Relaxed structures: Co3Ga

In Co3Ga, every Co atom was replaced by Li, Mn, Ru or Ir. Each began in the structure of Co3Ga, and the atoms and the lattice relaxed within its symmetry.

Co3Ga (Fm-3m), spin-polarized, relaxed in BEEF-vdW (VASP):
{"group": "Fm-3m", "cell": {"a": 5.716}, "sites": [["Co", "4a", 0, 0, 0], ["Co", "8c", 0.25, 0.25, 0.25], ["Ga", "4b", 0, 0, 0.5]]}

Li3Ga (Fm-3m), relaxed in r2SCAN (VASP) (doubtful):
{"group": "Fm-3m", "cell": {"a": 6.308}, "sites": [["Ga", "4b", 0, 0, 0.5], ["Li", "4a", 0, 0, 0], ["Li", "8c", 0.25, 0.25, 0.25]]}

Li3Ga (Fm-3m), relaxed in BEEF-vdW (VASP):
{"group": "Fm-3m", "cell": {"a": 6.339}, "sites": [["Ga", "4b", 0, 0, 0.5], ["Li", "4a", 0, 0, 0], ["Li", "8c", 0.25, 0.25, 0.25]]}

Mn3Ga (Fm-3m), spin-polarized, not the ground state, relaxed in r2SCAN (VASP):
{"group": "Fm-3m", "cell": {"a": 6.16}, "sites": [["Ga", "4b", 0, 0, 0.5], ["Mn", "4a", 0, 0, 0], ["Mn", "8c", 0.25, 0.25, 0.25]]}

Mn3Ga (Fm-3m), spin-polarized, not the ground state, relaxed in BEEF-vdW (VASP) (doubtful):
{"group": "Fm-3m", "cell": {"a": 5.764}, "sites": [["Ga", "4b", 0, 0, 0.5], ["Mn", "4a", 0, 0, 0], ["Mn", "8c", 0.25, 0.25, 0.25]]}

Ru3Ga (Fm-3m), spin-polarized, unstable to distortion according to a learned potential, relaxed in r2SCAN (VASP):
{"group": "Fm-3m", "cell": {"a": 6.078}, "sites": [["Ga", "4b", 0, 0, 0.5], ["Ru", "4a", 0, 0, 0], ["Ru", "8c", 0.25, 0.25, 0.25]]}

Ru3Ga (Fm-3m), spin-polarized, unstable to distortion according to a learned potential, relaxed in BEEF-vdW (VASP):
{"group": "Fm-3m", "cell": {"a": 6.118}, "sites": [["Ga", "4b", 0, 0, 0.5], ["Ru", "4a", 0, 0, 0], ["Ru", "8c", 0.25, 0.25, 0.25]]}

Ir3Ga (Fm-3m), spin-polarized, unstable to distortion according to a learned potential, relaxed in r2SCAN (VASP):
{"group": "Fm-3m", "cell": {"a": 6.162}, "sites": [["Ga", "4b", 0, 0, 0.5], ["Ir", "4a", 0, 0, 0], ["Ir", "8c", 0.25, 0.25, 0.25]]}

Ir3Ga (Fm-3m), spin-polarized, unstable to distortion according to a learned potential, relaxed in PBEsol (VASP):
{"group": "Fm-3m", "cell": {"a": 6.128}, "sites": [["Ga", "4b", 0, 0, 0.5], ["Ir", "4a", 0, 0, 0], ["Ir", "8c", 0.25, 0.25, 0.25]]}

Ir3Ga (Fm-3m), spin-polarized, unstable to distortion according to a learned potential, relaxed in BEEF-vdW (VASP):
{"group": "Fm-3m", "cell": {"a": 6.22}, "sites": [["Ga", "4b", 0, 0, 0.5], ["Ir", "4a", 0, 0, 0], ["Ir", "8c", 0.25, 0.25, 0.25]]}

Ru3Ga (Fm-3m), held on the lattice of Co3Ga, relaxed in r2SCAN (VASP):
{"group": "Fm-3m", "cell": {"a": 5.673}, "sites": [["Ga", "4b", 0, 0, 0.5], ["Ru", "4a", 0, 0, 0], ["Ru", "8c", 0.25, 0.25, 0.25]]}

Ru3Ga (Fm-3m), held on the lattice of Co3Ga, relaxed in PBEsol (VASP):
{"group": "Fm-3m", "cell": {"a": 5.607}, "sites": [["Ga", "4b", 0, 0, 0.5], ["Ru", "4a", 0, 0, 0], ["Ru", "8c", 0.25, 0.25, 0.25]]}

Ru3Ga (Fm-3m), held on the lattice of Co3Ga, relaxed in BEEF-vdW (VASP):
{"group": "Fm-3m", "cell": {"a": 5.715}, "sites": [["Ga", "4b", 0, 0, 0.5], ["Ru", "4a", 0, 0, 0], ["Ru", "8c", 0.25, 0.25, 0.25]]}
